Relaxed structures: ZrAuGa

In ZrAuGa, one Ga atom in 8 was replaced by Si, Zn or Pb. All runs used one cell of 24 atoms, in which the atoms and the lattice relaxed.

ZrAuGa (Pnma), relaxed in HSE06:
{"group": "Pnma", "cell": {"a": 6.761, "b": 4.058, "c": 7.883}, "sites": [["Au", "4c", 0.147, 0.25, 0.5595], ["Ga", "4c", 0.2484, 0.25, 0.8749], ["Zr", "4c", 0.0292, 0.25, 0.1812]]}

Si substituting for Ga in ZrAuGa (Pnma), 1 in 8, relaxed in r2SCAN:
24
Lattice="-6.7512 4.0543 0 6.7512 4.0543 0 0 -4.0543 -7.8666" pbc="T T T"
Au -2.365 1.014 -7.353
Au 4.391 1.014 -7.38
Ga -5.07 1.014 -6.897
Ga 1.72 1.014 -6.903
Zr -0.193 -0.988 -6.428
Zr -0.193 3.015 -6.428
Zr -3.554 3.02 -5.363
Zr 3.197 3.062 -5.363
Si -1.639 1.014 -4.912
Ga 5.07 1.014 -4.899
Au 1.017 1.014 -4.421
Au 0.999 5.068 -4.417
Au -1.026 -0.987 -3.455
Au -1.026 3.015 -3.455
Ga -5.071 3.039 -2.969
Ga 1.68 3.043 -2.969
Zr -3.181 1.014 -2.525
Zr 3.558 1.014 -2.5
Zr 0.187 1.014 -1.426
Zr 0.184 5.068 -1.439
Ga -1.702 3.04 -0.962
Ga 5.049 3.041 -0.962
Au -4.391 3.045 -0.487
Au 2.36 3.037 -0.487

Si substituting for Ga in ZrAuGa (Pnma), 1 in 8, relaxed in PBEsol:
24
Lattice="-6.6833 4.0248 0.0024 6.6833 4.0248 -0.0024 0.0029 -4.0248 -7.8248" pbc="T T T"
Au 4.344 1.006 -7.351
Au -2.345 1.006 -7.322
Ga -5.026 1.006 -6.853
Ga 1.696 1.006 -6.859
Zr -0.2 -0.981 -6.393
Zr -0.2 2.994 -6.393
Zr -3.527 2.994 -5.331
Zr 3.157 3.043 -5.333
Si -1.623 1.006 -4.892
Ga 5.013 1.006 -4.883
Au 1.007 1.006 -4.392
Au 0.988 5.031 -4.387
Au -1.012 -0.982 -3.444
Au -1.012 2.994 -3.444
Ga -5.015 3.017 -2.944
Ga 1.669 3.02 -2.946
Zr -3.139 1.006 -2.511
Zr 3.535 1.006 -2.489
Zr 0.197 1.006 -1.421
Zr 0.194 5.031 -1.431
Ga -1.676 3.018 -0.963
Ga 5.007 3.019 -0.965
Au -4.34 3.022 -0.474
Au 2.344 3.015 -0.476

Zn substituting for Ga in ZrAuGa (Pnma), 1 in 8, relaxed in r2SCAN (doubtful: the cells may differ in a second way, such as a distortion that only some of them made, so their differences needn't come from the stated change):
24
Lattice="-6.5438 4.3849 0.002 6.5438 4.3849 -0.002 0.0023 -4.3849 -7.6242" pbc="T T T"
Ga -4.682 1.096 -6.959
Au -1.877 1.096 -6.969
Ga 1.833 1.096 -6.971
Au 4.647 1.096 -6.992
Zr -0.001 -1.101 -5.931
Zr -0.001 3.293 -5.931
Zr -3.246 3.275 -5.497
Zr 3.298 3.302 -5.499
Zn -1.369 1.096 -4.466
Au 1.45 1.096 -4.459
Ga 5.101 1.096 -4.466
Au -5.164 1.096 -4.442
Ga -5.161 3.297 -3.15
Au -1.364 3.277 -3.181
Ga 1.383 3.281 -3.152
Au 5.18 3.301 -3.183
Zr -3.29 1.096 -2.129
Zr 3.259 1.096 -2.12
Zr -0.032 1.096 -1.701
Zr -0.023 5.481 -1.685
Ga -1.87 3.293 -0.665
Ga 4.674 3.285 -0.667
Au -4.631 3.29 -0.636
Au 1.913 3.287 -0.638

Zn substituting for Ga in ZrAuGa (Pnma), 1 in 8, relaxed in PBEsol (doubtful: the cells may differ in a second way, such as a distortion that only some of them made, so their differences needn't come from the stated change):
24
Lattice="-6.452 4.3693 0.0012 6.452 4.3693 -0.0012 0.0014 -4.3693 -7.5839" pbc="T T T"
Au 4.588 1.092 -6.956
Ga -4.634 1.092 -6.927
Au -1.847 1.092 -6.938
Ga 1.802 1.092 -6.934
Zr -0.008 -1.092 -5.887
Zr -0.008 3.276 -5.887
Zr -3.208 3.259 -5.478
Zr 3.245 3.295 -5.479
Au -5.092 1.092 -4.42
Zn -1.363 1.092 -4.442
Au 1.431 1.092 -4.432
Ga 5.014 1.092 -4.443
Au -1.352 3.269 -3.164
Au 5.1 3.285 -3.166
Ga -5.07 3.283 -3.136
Ga 1.382 3.271 -3.137
Zr -3.235 1.092 -2.114
Zr 3.217 1.092 -2.098
Zr -0.027 1.092 -1.706
Zr -0.014 5.462 -1.686
Ga -1.829 3.279 -0.658
Ga 4.623 3.274 -0.66
Au -4.575 3.277 -0.63
Au 1.877 3.277 -0.632

Pb substituting for Ga in ZrAuGa (Pnma), 1 in 8, relaxed in r2SCAN:
24
Lattice="-6.8028 4.1224 -0.0119 6.8028 4.1224 0.0119 -0.0141 -4.1224 -7.9383" pbc="T T T"
Au -2.465 1.031 -7.623
Au 4.389 1.031 -7.438
Ga -5.074 1.031 -6.987
Ga 1.649 1.031 -6.979
Zr -0.174 -1.086 -6.504
Zr -0.174 3.147 -6.504
Zr 3.156 2.995 -5.452
Zr -3.647 3.189 -5.464
Pb -1.717 1.031 -4.947
Ga 5.117 1.031 -4.948
Au 1.066 5.153 -4.479
Au 1.116 1.031 -4.432
Au -0.992 -1.16 -3.39
Au -0.992 3.222 -3.39
Ga -5.104 3.073 -3.012
Ga 1.699 3.111 -3
Zr 3.571 1.031 -2.536
Zr -3.263 1.031 -2.417
Zr 0.186 1.031 -1.444
Zr 0.183 5.153 -1.439
Ga -1.702 3.064 -0.943
Ga 5.101 3.12 -0.931
Au -4.451 3.08 -0.506
Au 2.352 3.103 -0.494

Pb substituting for Ga in ZrAuGa (Pnma), 1 in 8, relaxed in PBEsol:
24
Lattice="-6.7276 4.0919 -0.0126 6.7276 4.0919 0.0126 -0.0148 -4.0919 -7.8968" pbc="T T T"
Au -2.436 1.023 -7.586
Au 4.334 1.023 -7.406
Ga -5.024 1.023 -6.942
Ga 1.615 1.023 -6.936
Zr -0.187 -1.078 -6.47
Zr -0.187 3.124 -6.47
Zr 3.109 2.968 -5.422
Zr -3.619 3.169 -5.434
Pb -1.716 1.023 -4.929
Ga 5.058 1.023 -4.927
Au 1.087 1.023 -4.398
Au 1.049 5.115 -4.445
Au -0.975 -1.142 -3.388
Au -0.975 3.188 -3.388
Ga -5.038 3.051 -2.987
Ga 1.69 3.087 -2.975
Zr 3.545 1.023 -2.521
Zr -3.214 1.023 -2.406
Zr 0.199 1.023 -1.435
Zr 0.191 5.115 -1.437
Ga -1.675 3.042 -0.949
Ga 5.052 3.096 -0.937
Au -4.394 3.057 -0.493
Au 2.334 3.081 -0.48
